Relaxed structures: Pt2Cu3Al5

Biaxial strain was applied to Pt2Cu3Al5 in the (001) plane. Positive strain is tensile. The atoms and the rest of the lattice relaxed, so that the only stress is the imposed one.

Pt2Cu3Al5 (P4/mmm), -1.5% biaxial strain in the (001) plane, relaxed in PBE:
{"group": "P4/mmm", "cell": {"a": 3.096, "c": 14.458}, "sites": [["Al", "1a", 0, 0, 0], ["Al", "2g", 0, 0, 0.2075], ["Al", "2g", 0, 0, 0.4024], ["Cu", "1d", 0.5, 0.5, 0.5], ["Cu", "2h", 0.5, 0.5, 0.3093], ["Pt", "2h", 0.5, 0.5, 0.1059]]}

Pt2Cu3Al5 (P4/mmm), -0.75% biaxial strain in the (001) plane, relaxed in PBE:
{"group": "P4/mmm", "cell": {"a": 3.12, "c": 14.307}, "sites": [["Al", "1a", 0, 0, 0], ["Al", "2g", 0, 0, 0.2069], ["Al", "2g", 0, 0, 0.402], ["Cu", "1d", 0.5, 0.5, 0.5], ["Cu", "2h", 0.5, 0.5, 0.3088], ["Pt", "2h", 0.5, 0.5, 0.1056]]}

Pt2Cu3Al5 (P4/mmm), +0.75% biaxial strain in the (001) plane, relaxed in PBE:
{"group": "P4/mmm", "cell": {"a": 3.167, "c": 14.044}, "sites": [["Al", "1a", 0, 0, 0], ["Al", "2g", 0, 0, 0.2062], ["Al", "2g", 0, 0, 0.4018], ["Cu", "1d", 0.5, 0.5, 0.5], ["Cu", "2h", 0.5, 0.5, 0.3082], ["Pt", "2h", 0.5, 0.5, 0.1064]]}

Pt2Cu3Al5 (P4/mmm), +1.5% biaxial strain in the (001) plane, relaxed in PBE:
{"group": "P4/mmm", "cell": {"a": 3.19, "c": 13.917}, "sites": [["Al", "1a", 0, 0, 0], ["Al", "2g", 0, 0, 0.206], ["Al", "2g", 0, 0, 0.4019], ["Cu", "1d", 0.5, 0.5, 0.5], ["Cu", "2h", 0.5, 0.5, 0.3081], ["Pt", "2h", 0.5, 0.5, 0.1068]]}

Pt2Cu3Al5 (P4/mmm), +1.5% biaxial strain in the (001) plane, other dimensions held, relaxed in PBE:
{"group": "P4/mmm", "cell": {"a": 3.19, "c": 14.189}, "sites": [["Al", "1a", 0, 0, 0], ["Al", "2g", 0, 0, 0.2054], ["Al", "2g", 0, 0, 0.4015], ["Cu", "1d", 0.5, 0.5, 0.5], ["Cu", "2h", 0.5, 0.5, 0.308], ["Pt", "2h", 0.5, 0.5, 0.1061]]}
